Relaxed structures: Zr4Ti2NbBi

In Zr4Ti2NbBi, every Nb atom was replaced by V, Mo, Ta or W. Each began in the structure of Zr4Ti2NbBi, and the atoms and the lattice relaxed within its symmetry.

Zr4Ti2NbBi (Amm2), relaxed in HSE12s:
{"group": "Amm2", "cell": {"a": 4.715, "b": 7.011, "c": 10.237}, "sites": [["Bi", "2b", 0.5, 0, 0.2961], ["Nb", "2a", 0, 0, 0.5132], ["Ti", "2a", 0, 0, 0.9756], ["Ti", "2b", 0.5, 0, 0.7981], ["Zr", "4d", 0, 0.2363, 0.7535], ["Zr", "4e", 0.5, 0.2467, 0.0358]]}

Zr4Ti2VBi (Amm2), relaxed in PBEsol:
{"group": "Amm2", "cell": {"a": 3.797, "b": 9.055, "c": 9.219}, "sites": [["Bi", "2b", 0.5, 0, 0.2716], ["Ti", "2a", 0, 0, 0.0082], ["Ti", "2b", 0.5, 0, 0.7544], ["V", "2a", 0, 0, 0.5279], ["Zr", "4d", 0, 0.2344, 0.7752], ["Zr", "4e", 0.5, 0.2406, 0.5245]]}

Zr4Ti2VBi (Amm2), relaxed in r2SCAN+SOC:
{"group": "Amm2", "cell": {"a": 3.862, "b": 9.124, "c": 9.327}, "sites": [["Bi", "2b", 0.5, 0, 0.2692], ["Ti", "2a", 0, 0, 0.008], ["Ti", "2b", 0.5, 0, 0.7535], ["V", "2a", 0, 0, 0.5249], ["Zr", "4d", 0, 0.2346, 0.7773], ["Zr", "4e", 0.5, 0.2363, 0.5257]]}

Zr4Ti2VBi (Amm2), relaxed in HSE06:
{"group": "Amm2", "cell": {"a": 3.875, "b": 9.095, "c": 9.324}, "sites": [["Bi", "2b", 0.5, 0, 0.2637], ["Ti", "2a", 0, 0, 0.003], ["Ti", "2b", 0.5, 0, 0.759], ["V", "2a", 0, 0, 0.5184], ["Zr", "4d", 0, 0.2367, 0.7808], ["Zr", "4e", 0.5, 0.228, 0.5279]]}

Zr4Ti2VBi (Amm2), relaxed in HSE12s:
{"group": "Amm2", "cell": {"a": 3.964, "b": 9.003, "c": 9.274}, "sites": [["Bi", "2b", 0.5, 0, 0.2572], ["Ti", "2a", 0, 0, 0.0021], ["Ti", "2b", 0.5, 0, 0.7747], ["V", "2a", 0, 0, 0.5207], ["Zr", "4d", 0, 0.2372, 0.7783], ["Zr", "4e", 0.5, 0.2233, 0.5252]]}

Zr4Ti2MoBi (Amm2), relaxed in PBEsol:
{"group": "Amm2", "cell": {"a": 4.625, "b": 7.19, "c": 9.662}, "sites": [["Bi", "2b", 0.5, 0, 0.2713], ["Mo", "2a", 0, 0, 0.516], ["Ti", "2a", 0, 0, 0.998], ["Ti", "2b", 0.5, 0, 0.8006], ["Zr", "4d", 0, 0.2258, 0.7596], ["Zr", "4e", 0.5, 0.2343, 0.5283]]}

Zr4Ti2MoBi (Amm2), relaxed in r2SCAN+SOC:
{"group": "Amm2", "cell": {"a": 4.683, "b": 7.218, "c": 9.846}, "sites": [["Bi", "2b", 0.5, 0, 0.2726], ["Mo", "2a", 0, 0, 0.5181], ["Ti", "2a", 0, 0, 0.9929], ["Ti", "2b", 0.5, 0, 0.8011], ["Zr", "4d", 0, 0.2277, 0.7599], ["Zr", "4e", 0.5, 0.2347, 0.5286]]}

Zr4Ti2MoBi (Amm2), relaxed in HSE06:
{"group": "Amm2", "cell": {"a": 4.652, "b": 7.218, "c": 9.859}, "sites": [["Bi", "2b", 0.5, 0, 0.2726], ["Mo", "2a", 0, 0, 0.518], ["Ti", "2a", 0, 0, 0.9913], ["Ti", "2b", 0.5, 0, 0.8031], ["Zr", "4d", 0, 0.228, 0.7599], ["Zr", "4e", 0.5, 0.2332, 0.5284]]}

Zr4Ti2MoBi (Amm2), relaxed in HSE12s:
{"group": "Amm2", "cell": {"a": 4.658, "b": 7.215, "c": 9.86}, "sites": [["Bi", "2b", 0.5, 0, 0.2726], ["Mo", "2a", 0, 0, 0.5178], ["Ti", "2a", 0, 0, 0.9913], ["Ti", "2b", 0.5, 0, 0.8031], ["Zr", "4d", 0, 0.2289, 0.76], ["Zr", "4e", 0.5, 0.2331, 0.5284]]}

Zr4Ti2TaBi (Amm2), relaxed in PBEsol:
{"group": "Amm2", "cell": {"a": 4.833, "b": 6.636, "c": 10.174}, "sites": [["Bi", "2b", 0.5, 0, 0.3004], ["Ta", "2a", 0, 0, 0.5166], ["Ti", "2a", 0, 0, 0.978], ["Ti", "2b", 0.5, 0, 0.7846], ["Zr", "4d", 0, 0.2422, 0.7528], ["Zr", "4e", 0.5, 0.2362, 0.0382]]}

Zr4Ti2TaBi (Amm2), relaxed in r2SCAN+SOC:
{"group": "Amm2", "cell": {"a": 4.834, "b": 6.817, "c": 10.256}, "sites": [["Bi", "2b", 0.5, 0, 0.3002], ["Ta", "2a", 0, 0, 0.5172], ["Ti", "2a", 0, 0, 0.9761], ["Ti", "2b", 0.5, 0, 0.7876], ["Zr", "4d", 0, 0.2414, 0.7528], ["Zr", "4e", 0.5, 0.2376, 0.0374]]}

Zr4Ti2TaBi (Amm2), relaxed in HSE06:
{"group": "Amm2", "cell": {"a": 4.721, "b": 6.977, "c": 10.251}, "sites": [["Bi", "2b", 0.5, 0, 0.298], ["Ta", "2a", 0, 0, 0.5145], ["Ti", "2a", 0, 0, 0.9745], ["Ti", "2b", 0.5, 0, 0.7958], ["Zr", "4d", 0, 0.2374, 0.7533], ["Zr", "4e", 0.5, 0.2434, 0.0362]]}

Zr4Ti2TaBi (Amm2), relaxed in HSE12s:
{"group": "Amm2", "cell": {"a": 4.771, "b": 6.902, "c": 10.259}, "sites": [["Bi", "2b", 0.5, 0, 0.2988], ["Ta", "2a", 0, 0, 0.5148], ["Ti", "2a", 0, 0, 0.9752], ["Ti", "2b", 0.5, 0, 0.7943], ["Zr", "4d", 0, 0.2392, 0.7529], ["Zr", "4e", 0.5, 0.2418, 0.0364]]}

Zr4Ti2WBi (Amm2), relaxed in PBEsol:
{"group": "Amm2", "cell": {"a": 4.648, "b": 7.134, "c": 9.704}, "sites": [["Bi", "2b", 0.5, 0, 0.2723], ["Ti", "2a", 0, 0, 0.9962], ["Ti", "2b", 0.5, 0, 0.7988], ["W", "2a", 0, 0, 0.5166], ["Zr", "4d", 0, 0.228, 0.7604], ["Zr", "4e", 0.5, 0.2357, 0.5284]]}

Zr4Ti2WBi (Amm2), relaxed in r2SCAN+SOC:
{"group": "Amm2", "cell": {"a": 4.706, "b": 7.155, "c": 9.888}, "sites": [["Bi", "2b", 0.5, 0, 0.2739], ["Ti", "2a", 0, 0, 0.9912], ["Ti", "2b", 0.5, 0, 0.7994], ["W", "2a", 0, 0, 0.5186], ["Zr", "4d", 0, 0.2301, 0.7605], ["Zr", "4e", 0.5, 0.2363, 0.5288]]}

Zr4Ti2WBi (Amm2), relaxed in HSE06:
{"group": "Amm2", "cell": {"a": 4.67, "b": 7.171, "c": 9.895}, "sites": [["Bi", "2b", 0.5, 0, 0.2742], ["Ti", "2a", 0, 0, 0.9899], ["Ti", "2b", 0.5, 0, 0.8016], ["W", "2a", 0, 0, 0.5184], ["Zr", "4d", 0, 0.2298, 0.7602], ["Zr", "4e", 0.5, 0.2351, 0.5286]]}

Zr4Ti2WBi (Amm2), relaxed in HSE12s:
{"group": "Amm2", "cell": {"a": 4.678, "b": 7.162, "c": 9.899}, "sites": [["Bi", "2b", 0.5, 0, 0.2746], ["Ti", "2a", 0, 0, 0.9897], ["Ti", "2b", 0.5, 0, 0.8013], ["W", "2a", 0, 0, 0.5183], ["Zr", "4d", 0, 0.2308, 0.7602], ["Zr", "4e", 0.5, 0.2353, 0.5287]]}
